Relaxed structures: NaAgO

Films of NaAgO with (110) faces were cut to different thicknesses. Each has the bulk's composition, and bare surfaces. The in-plane lattice was held at the bulk's, and all atoms relaxed.

The (110) surface of NaAgO (I4/mmm), 6.6 Å film, relaxed in PBEsol (VASP):
12
Lattice="7.0132 0 0 -1.5335 4.377 0 0 0 17.462" pbc="T T F"
Na 0.577 1.431 6.496
Na 4.903 2.946 6.496
Ag 3.507 0 6.691
O 5.424 0.672 6.675
O 0.056 3.705 6.675
Ag 5.477 0.69 8.731
Ag 0.003 3.687 8.731
Ag 3.507 0 10.771
O 5.424 0.672 10.787
O 0.056 3.705 10.787
Na 0.577 1.431 10.966
Na 4.903 2.946 10.966

The (110) surface of NaAgO (I4/mmm), 13.2 Å film, relaxed in PBEsol (VASP):
24
Lattice="7.0132 0 0 -1.5335 4.377 0 0 0 24.0808" pbc="T T F"
Na 0.577 1.431 6.494
Na 4.902 2.946 6.494
Ag 3.507 0 6.69
O 5.424 0.672 6.672
O 0.056 3.705 6.672
Ag 5.475 0.69 8.727
Ag 0.004 3.687 8.727
Ag 3.507 0 10.816
O 5.436 0.676 10.773
O 0.044 3.701 10.773
Na 0.634 1.451 10.962
Na 4.846 2.926 10.962
Na 5.613 0.738 13.119
Na -0.133 3.639 13.119
O 0.811 1.513 13.308
Ag 2.74 2.189 13.265
O 4.669 2.864 13.308
Ag 0.771 1.499 15.354
Ag 4.708 2.878 15.354
O 0.823 1.517 17.408
Ag 2.74 2.189 17.391
O 4.657 2.86 17.408
Na 5.669 0.758 17.586
Na -0.189 3.619 17.586

The (110) surface of NaAgO (I4/mmm), 19.9 Å film, relaxed in PBEsol (VASP):
36
Lattice="7.0132 0 0 -1.5335 4.377 0 0 0 30.6995" pbc="T T F"
Na 0.578 1.431 6.492
Na 4.902 2.946 6.492
Ag 3.507 0 6.687
O 5.424 0.672 6.669
O 0.056 3.705 6.669
Ag 5.476 0.69 8.723
Ag 0.004 3.687 8.723
Ag 3.507 0 10.813
O 5.436 0.676 10.769
O 0.044 3.701 10.769
Na 0.634 1.451 10.958
Na 4.846 2.926 10.958
Na 5.612 0.738 13.115
Na -0.133 3.639 13.115
O 0.811 1.513 13.306
Ag 2.74 2.189 13.266
O 4.668 2.864 13.306
Ag 0.772 1.499 15.35
Ag 4.708 2.878 15.35
O 0.811 1.513 17.394
Ag 2.74 2.189 17.434
O 4.668 2.864 17.394
Na 5.612 0.738 17.584
Na -0.133 3.639 17.584
Na 0.634 1.451 19.741
Na 4.846 2.926 19.741
Ag 3.507 0 19.887
O 5.436 0.676 19.93
O 0.044 3.701 19.93
Ag 5.476 0.69 21.977
Ag 0.004 3.687 21.977
Ag 3.507 0 24.013
O 5.424 0.672 24.031
O 0.056 3.705 24.031
Na 0.578 1.431 24.207
Na 4.902 2.946 24.207
